Relaxed structures: Ti3Si5C8

Biaxial strain was applied to Ti3Si5C8 in the (11-20) plane. Positive strain is tensile. Indices refer to the conventional cell of the ordered crystal (P3m1). The atoms and the rest of the lattice relaxed, so that the only stress is the imposed one.

Ti3Si5C8 (P3m1), relaxed in HSE06 (VASP):
{"group": "P3m1", "cell": {"a": 3.161, "c": 20.818}, "sites": [["C", "1a", 0, 0, 0.0888], ["C", "1a", 0, 0, 0.5966], ["C", "1b", "1/3", "2/3", 0.3429], ["C", "1b", "1/3", "2/3", 0.7164], ["C", "1b", "1/3", "2/3", 0.9697], ["C", "1c", "2/3", "1/3", 0.2258], ["C", "1c", "2/3", "1/3", 0.4774], ["C", "1c", "2/3", "1/3", 0.8347], ["Si", "1a", 0, 0, 0.5048], ["Si", "1a", 0, 0, 0.9976], ["Si", "1b", "1/3", "2/3", 0.2534], ["Si", "1b", "1/3", "2/3", 0.625], ["Si", "1c", "2/3", "1/3", 0.7453], ["Ti", "1b", "1/3", "2/3", 0.87], ["Ti", "1c", "2/3", "1/3", 0.126], ["Ti", "1c", "2/3", "1/3", 0.3777]]}

Ti3Si5C8 (P3m1), relaxed in PBEsol (GPAW):
{"group": "P3m1", "cell": {"a": 3.166, "c": 20.867}, "sites": [["C", "1a", 0, 0, 0.0888], ["C", "1a", 0, 0, 0.5965], ["C", "1b", "1/3", "2/3", 0.3428], ["C", "1b", "1/3", "2/3", 0.7165], ["C", "1b", "1/3", "2/3", 0.9698], ["C", "1c", "2/3", "1/3", 0.226], ["C", "1c", "2/3", "1/3", 0.4773], ["C", "1c", "2/3", "1/3", 0.8349], ["Si", "1a", 0, 0, 0.5044], ["Si", "1a", 0, 0, 0.9974], ["Si", "1b", "1/3", "2/3", 0.2532], ["Si", "1b", "1/3", "2/3", 0.6248], ["Si", "1c", "2/3", "1/3", 0.7454], ["Ti", "1b", "1/3", "2/3", 0.8703], ["Ti", "1c", "2/3", "1/3", 0.1263], ["Ti", "1c", "2/3", "1/3", 0.3777]]}

Ti3Si5C8 (P3m1), -2% biaxial strain in the (11-20) plane, relaxed in HSE06 (VASP):
{"group": "Cm", "cell": {"a": 5.366, "b": 3.201, "c": 20.401, "beta": 90.0}, "sites": [["C", "2a", 0.0009, 0, 0.5966], ["C", "2a", 0.161, 0.5, 0.4771], ["C", "2a", 0.1618, 0.5, 0.2261], ["C", "2a", 0.1779, 0.5, 0.8355], ["C", "2a", 0.3224, 0, 0.3432], ["C", "2a", 0.3392, 0, 0.9699], ["C", "2a", 0.3397, 0, 0.7168], ["C", "2a", 0.4978, 0.5, 0.0893], ["Si", "2a", 0.0033, 0, 0.9974], ["Si", "2a", 0.1756, 0.5, 0.7454], ["Si", "2a", 0.3257, 0, 0.2532], ["Si", "2a", 0.3369, 0, 0.6247], ["Si", "2a", 0.4972, 0.5, 0.5041], ["Ti", "2a", 0.1601, 0.5, 0.377], ["Ti", "2a", 0.1605, 0.5, 0.1259], ["Ti", "2a", 0.3401, 0, 0.8697]]}

Ti3Si5C8 (P3m1), -2% biaxial strain in the (11-20) plane, relaxed in PBEsol (GPAW):
{"group": "Cm", "cell": {"a": 5.375, "b": 3.21, "c": 20.449, "beta": 90.0}, "sites": [["C", "2a", 0.0006, 0, 0.5964], ["C", "2a", 0.1601, 0.5, 0.477], ["C", "2a", 0.1616, 0.5, 0.2264], ["C", "2a", 0.1788, 0.5, 0.8357], ["C", "2a", 0.3213, 0, 0.3432], ["C", "2a", 0.3399, 0, 0.7169], ["C", "2a", 0.3404, 0, 0.97], ["C", "2a", 0.4981, 0.5, 0.0894], ["Si", "2a", 0.0041, 0, 0.9972], ["Si", "2a", 0.1761, 0.5, 0.7455], ["Si", "2a", 0.3251, 0, 0.253], ["Si", "2a", 0.3369, 0, 0.6245], ["Si", "2a", 0.4966, 0.5, 0.5035], ["Ti", "2a", 0.1595, 0.5, 0.3769], ["Ti", "2a", 0.1605, 0.5, 0.1263], ["Ti", "2a", 0.3406, 0, 0.87]]}

Ti3Si5C8 (P3m1), -2% biaxial strain in the (11-20) plane, relaxed in r2SCAN (VASP):
{"group": "Cm", "cell": {"a": 5.38, "b": 3.209, "c": 20.492, "beta": 90.0}, "sites": [["C", "2a", 0.0009, 0, 0.5966], ["C", "2a", 0.1612, 0.5, 0.4776], ["C", "2a", 0.162, 0.5, 0.2265], ["C", "2a", 0.1775, 0.5, 0.8349], ["C", "2a", 0.3227, 0, 0.3429], ["C", "2a", 0.3389, 0, 0.97], ["C", "2a", 0.3396, 0, 0.7167], ["C", "2a", 0.4978, 0.5, 0.0889], ["Si", "2a", 0.0031, 0, 0.9973], ["Si", "2a", 0.1753, 0.5, 0.7453], ["Si", "2a", 0.326, 0, 0.2532], ["Si", "2a", 0.3368, 0, 0.6247], ["Si", "2a", 0.4972, 0.5, 0.5043], ["Ti", "2a", 0.1605, 0.5, 0.126], ["Ti", "2a", 0.1607, 0.5, 0.3773], ["Ti", "2a", 0.3396, 0, 0.8698]]}

Ti3Si5C8 (P3m1), -1% biaxial strain in the (11-20) plane, relaxed in HSE06 (VASP):
{"group": "Cm", "cell": {"a": 5.42, "b": 3.18, "c": 20.61, "beta": 90.0}, "sites": [["C", "2a", 0.0003, 0, 0.5966], ["C", "2a", 0.164, 0.5, 0.4773], ["C", "2a", 0.1647, 0.5, 0.226], ["C", "2a", 0.1717, 0.5, 0.8351], ["C", "2a", 0.3285, 0, 0.343], ["C", "2a", 0.336, 0, 0.9698], ["C", "2a", 0.3361, 0, 0.7166], ["C", "2a", 0.499, 0.5, 0.0891], ["Si", "2a", 0.0014, 0, 0.9975], ["Si", "2a", 0.1706, 0.5, 0.7453], ["Si", "2a", 0.3301, 0, 0.2533], ["Si", "2a", 0.3349, 0, 0.6248], ["Si", "2a", 0.4986, 0.5, 0.5045], ["Ti", "2a", 0.1639, 0.5, 0.3774], ["Ti", "2a", 0.1639, 0.5, 0.126], ["Ti", "2a", 0.3363, 0, 0.8699]]}

Ti3Si5C8 (P3m1), -1% biaxial strain in the (11-20) plane, relaxed in PBEsol (GPAW):
{"group": "Cm", "cell": {"a": 5.429, "b": 3.187, "c": 20.658, "beta": 90.0}, "sites": [["C", "2a", 0.0001, 0, 0.5965], ["C", "2a", 0.1636, 0.5, 0.4772], ["C", "2a", 0.1648, 0.5, 0.2262], ["C", "2a", 0.1718, 0.5, 0.8352], ["C", "2a", 0.3283, 0, 0.343], ["C", "2a", 0.3361, 0, 0.7167], ["C", "2a", 0.3364, 0, 0.9699], ["C", "2a", 0.4991, 0.5, 0.0891], ["Si", "2a", 0.0017, 0, 0.9973], ["Si", "2a", 0.1707, 0.5, 0.7454], ["Si", "2a", 0.33, 0, 0.2531], ["Si", "2a", 0.3348, 0, 0.6246], ["Si", "2a", 0.4984, 0.5, 0.504], ["Ti", "2a", 0.1638, 0.5, 0.1263], ["Ti", "2a", 0.1639, 0.5, 0.3774], ["Ti", "2a", 0.3363, 0, 0.8701]]}

Ti3Si5C8 (P3m1), -1% biaxial strain in the (11-20) plane, relaxed in r2SCAN (VASP):
{"group": "Cm", "cell": {"a": 5.435, "b": 3.188, "c": 20.701, "beta": 90.0}, "sites": [["C", "2a", 0.0002, 0, 0.5967], ["C", "2a", 0.1641, 0.5, 0.4778], ["C", "2a", 0.1649, 0.5, 0.2263], ["C", "2a", 0.1714, 0.5, 0.8345], ["C", "2a", 0.3288, 0, 0.3427], ["C", "2a", 0.3359, 0, 0.9699], ["C", "2a", 0.3359, 0, 0.7164], ["C", "2a", 0.4992, 0.5, 0.0886], ["Si", "2a", 0.0014, 0, 0.9974], ["Si", "2a", 0.1703, 0.5, 0.7452], ["Si", "2a", 0.3304, 0, 0.2533], ["Si", "2a", 0.3347, 0, 0.6249], ["Si", "2a", 0.4986, 0.5, 0.5047], ["Ti", "2a", 0.164, 0.5, 0.1261], ["Ti", "2a", 0.1642, 0.5, 0.3777], ["Ti", "2a", 0.3359, 0, 0.8699]]}

Ti3Si5C8 (P3m1), +1% biaxial strain in the (11-20) plane, relaxed in HSE06 (VASP):
{"group": "Cm", "cell": {"a": 5.53, "b": 3.145, "c": 21.026, "beta": 90.0}, "sites": [["C", "2a", 0, 0, 0.4033], ["C", "2a", 0.1631, 0.5, 0.6572], ["C", "2a", 0.1687, 0.5, 0.2838], ["C", "2a", 0.1689, 0.5, 0.0304], ["C", "2a", 0.331, 0, 0.5225], ["C", "2a", 0.3321, 0, 0.7743], ["C", "2a", 0.3371, 0, 0.1656], ["C", "2a", 0.4993, 0.5, 0.9113], ["Si", "2a", 0.0013, 0, 0.0024], ["Si", "2a", 0.1644, 0.5, 0.7465], ["Si", "2a", 0.1677, 0.5, 0.3749], ["Si", "2a", 0.3363, 0, 0.2548], ["Si", "2a", 0.4987, 0.5, 0.4949], ["Ti", "2a", 0.1687, 0.5, 0.13], ["Ti", "2a", 0.3312, 0, 0.874], ["Ti", "2a", 0.3314, 0, 0.622]]}

Ti3Si5C8 (P3m1), +1% biaxial strain in the (11-20) plane, relaxed in PBEsol (GPAW):
{"group": "Cm", "cell": {"a": 5.539, "b": 3.149, "c": 21.075, "beta": 90.0}, "sites": [["C", "2a", 0.1627, 0.5, 0.6573], ["C", "2a", 0.1688, 0.5, 0.2837], ["C", "2a", 0.1692, 0.5, 0.0304], ["C", "2a", 0.3307, 0, 0.5226], ["C", "2a", 0.332, 0, 0.7741], ["C", "2a", 0.3374, 0, 0.1655], ["C", "2a", 0.4993, 0.5, 0.9114], ["C", "2a", 0.5, 0.5, 0.4035], ["Si", "2a", 0.0014, 0, 0.0025], ["Si", "2a", 0.1642, 0.5, 0.7467], ["Si", "2a", 0.1678, 0.5, 0.3751], ["Si", "2a", 0.3365, 0, 0.2547], ["Si", "2a", 0.4986, 0.5, 0.4953], ["Ti", "2a", 0.1688, 0.5, 0.1297], ["Ti", "2a", 0.331, 0, 0.8737], ["Ti", "2a", 0.3313, 0, 0.622]]}

Ti3Si5C8 (P3m1), +1% biaxial strain in the (11-20) plane, relaxed in r2SCAN (VASP):
{"group": "Cm", "cell": {"a": 5.544, "b": 3.153, "c": 21.119, "beta": 90.0}, "sites": [["C", "2a", 0.0002, 0, 0.4033], ["C", "2a", 0.163, 0.5, 0.6575], ["C", "2a", 0.1688, 0.5, 0.2839], ["C", "2a", 0.1688, 0.5, 0.0303], ["C", "2a", 0.3312, 0, 0.522], ["C", "2a", 0.332, 0, 0.774], ["C", "2a", 0.3371, 0, 0.1661], ["C", "2a", 0.4993, 0.5, 0.9118], ["Si", "2a", 0.0013, 0, 0.0024], ["Si", "2a", 0.1644, 0.5, 0.7465], ["Si", "2a", 0.1677, 0.5, 0.3749], ["Si", "2a", 0.3362, 0, 0.2549], ["Si", "2a", 0.4988, 0.5, 0.4947], ["Ti", "2a", 0.1687, 0.5, 0.13], ["Ti", "2a", 0.3311, 0, 0.8739], ["Ti", "2a", 0.3315, 0, 0.6218]]}

Ti3Si5C8 (P3m1), +2% biaxial strain in the (11-20) plane, relaxed in HSE06 (VASP):
{"group": "Cm", "cell": {"a": 5.585, "b": 3.13, "c": 21.234, "beta": 90.0}, "sites": [["C", "2a", 0.1604, 0.5, 0.6573], ["C", "2a", 0.1702, 0.5, 0.2839], ["C", "2a", 0.1708, 0.5, 0.0305], ["C", "2a", 0.3291, 0, 0.5223], ["C", "2a", 0.3313, 0, 0.7744], ["C", "2a", 0.34, 0, 0.1658], ["C", "2a", 0.4989, 0.5, 0.9115], ["C", "2a", 0.4999, 0.5, 0.4033], ["Si", "2a", 0.0025, 0, 0.0023], ["Si", "2a", 0.1628, 0.5, 0.7464], ["Si", "2a", 0.1683, 0.5, 0.3748], ["Si", "2a", 0.3384, 0, 0.2549], ["Si", "2a", 0.4975, 0.5, 0.4946], ["Ti", "2a", 0.1702, 0.5, 0.13], ["Ti", "2a", 0.3295, 0, 0.8741], ["Ti", "2a", 0.3302, 0, 0.6218]]}

Ti3Si5C8 (P3m1), +2% biaxial strain in the (11-20) plane, relaxed in PBEsol (GPAW):
{"group": "Cm", "cell": {"a": 5.594, "b": 3.133, "c": 21.284, "beta": 90.0}, "sites": [["C", "2a", 0.1597, 0.5, 0.6574], ["C", "2a", 0.1705, 0.5, 0.2838], ["C", "2a", 0.1713, 0.5, 0.0305], ["C", "2a", 0.3286, 0, 0.5225], ["C", "2a", 0.3311, 0, 0.7743], ["C", "2a", 0.3407, 0, 0.1657], ["C", "2a", 0.4988, 0.5, 0.9116], ["C", "2a", 0.4999, 0.5, 0.4034], ["Si", "2a", 0.0026, 0, 0.0025], ["Si", "2a", 0.1624, 0.5, 0.7466], ["Si", "2a", 0.1686, 0.5, 0.3749], ["Si", "2a", 0.339, 0, 0.2547], ["Si", "2a", 0.4974, 0.5, 0.495], ["Ti", "2a", 0.1704, 0.5, 0.1297], ["Ti", "2a", 0.3291, 0, 0.8737], ["Ti", "2a", 0.3299, 0, 0.6217]]}

Ti3Si5C8 (P3m1), +2% biaxial strain in the (11-20) plane, relaxed in r2SCAN (VASP):
{"group": "Cm", "cell": {"a": 5.599, "b": 3.139, "c": 21.328, "beta": 90.0}, "sites": [["C", "2a", 0.0002, 0, 0.4032], ["C", "2a", 0.1603, 0.5, 0.6576], ["C", "2a", 0.1703, 0.5, 0.284], ["C", "2a", 0.1706, 0.5, 0.0303], ["C", "2a", 0.3293, 0, 0.5219], ["C", "2a", 0.3311, 0, 0.7741], ["C", "2a", 0.34, 0, 0.1664], ["C", "2a", 0.4989, 0.5, 0.912], ["Si", "2a", 0.0025, 0, 0.0024], ["Si", "2a", 0.1628, 0.5, 0.7464], ["Si", "2a", 0.1684, 0.5, 0.3748], ["Si", "2a", 0.3383, 0, 0.255], ["Si", "2a", 0.4976, 0.5, 0.4944], ["Ti", "2a", 0.17, 0.5, 0.13], ["Ti", "2a", 0.3294, 0, 0.874], ["Ti", "2a", 0.3302, 0, 0.6216]]}

Ti3Si5C8 (P3m1), +2% biaxial strain in the (11-20) plane, other dimensions held, relaxed in HSE06 (VASP):
{"group": "Cm", "cell": {"a": 5.585, "b": 3.161, "c": 21.234, "beta": 90.0}, "sites": [["C", "2a", 0, 0, 0.4033], ["C", "2a", 0.1624, 0.5, 0.6572], ["C", "2a", 0.169, 0.5, 0.2838], ["C", "2a", 0.1694, 0.5, 0.0305], ["C", "2a", 0.3305, 0, 0.5224], ["C", "2a", 0.3319, 0, 0.7744], ["C", "2a", 0.3378, 0, 0.1656], ["C", "2a", 0.4993, 0.5, 0.9113], ["Si", "2a", 0.0017, 0, 0.0023], ["Si", "2a", 0.1641, 0.5, 0.7464], ["Si", "2a", 0.1678, 0.5, 0.3748], ["Si", "2a", 0.3367, 0, 0.2547], ["Si", "2a", 0.4983, 0.5, 0.4947], ["Ti", "2a", 0.169, 0.5, 0.1301], ["Ti", "2a", 0.3308, 0, 0.8742], ["Ti", "2a", 0.3312, 0, 0.6221]]}

Ti3Si5C8 (P3m1), +2% biaxial strain in the (11-20) plane, other dimensions held, relaxed in PBEsol (GPAW):
{"group": "Cm", "cell": {"a": 5.594, "b": 3.166, "c": 21.284, "beta": 90.0}, "sites": [["C", "2a", 0.0001, 0, 0.4034], ["C", "2a", 0.162, 0.5, 0.6573], ["C", "2a", 0.1692, 0.5, 0.2837], ["C", "2a", 0.1696, 0.5, 0.0304], ["C", "2a", 0.3303, 0, 0.5226], ["C", "2a", 0.3317, 0, 0.7742], ["C", "2a", 0.3382, 0, 0.1655], ["C", "2a", 0.4992, 0.5, 0.9114], ["Si", "2a", 0.0017, 0, 0.0024], ["Si", "2a", 0.1638, 0.5, 0.7466], ["Si", "2a", 0.168, 0.5, 0.375], ["Si", "2a", 0.3371, 0, 0.2546], ["Si", "2a", 0.4983, 0.5, 0.4951], ["Ti", "2a", 0.1692, 0.5, 0.1298], ["Ti", "2a", 0.3305, 0, 0.8738], ["Ti", "2a", 0.331, 0, 0.622]]}

Ti3Si5C8 (P3m1), +2% biaxial strain in the (11-20) plane, other dimensions held, relaxed in r2SCAN (VASP):
{"group": "Cm", "cell": {"a": 5.599, "b": 3.169, "c": 21.328, "beta": 90.0}, "sites": [["C", "2a", 0.0003, 0, 0.4032], ["C", "2a", 0.1622, 0.5, 0.6575], ["C", "2a", 0.1692, 0.5, 0.0303], ["C", "2a", 0.1693, 0.5, 0.2839], ["C", "2a", 0.3308, 0, 0.522], ["C", "2a", 0.3316, 0, 0.7741], ["C", "2a", 0.338, 0, 0.1662], ["C", "2a", 0.4991, 0.5, 0.9118], ["Si", "2a", 0.0016, 0, 0.0024], ["Si", "2a", 0.1639, 0.5, 0.7464], ["Si", "2a", 0.1679, 0.5, 0.3748], ["Si", "2a", 0.3368, 0, 0.2549], ["Si", "2a", 0.4985, 0.5, 0.4946], ["Ti", "2a", 0.1691, 0.5, 0.1301], ["Ti", "2a", 0.3305, 0, 0.8741], ["Ti", "2a", 0.3311, 0, 0.6219]]}
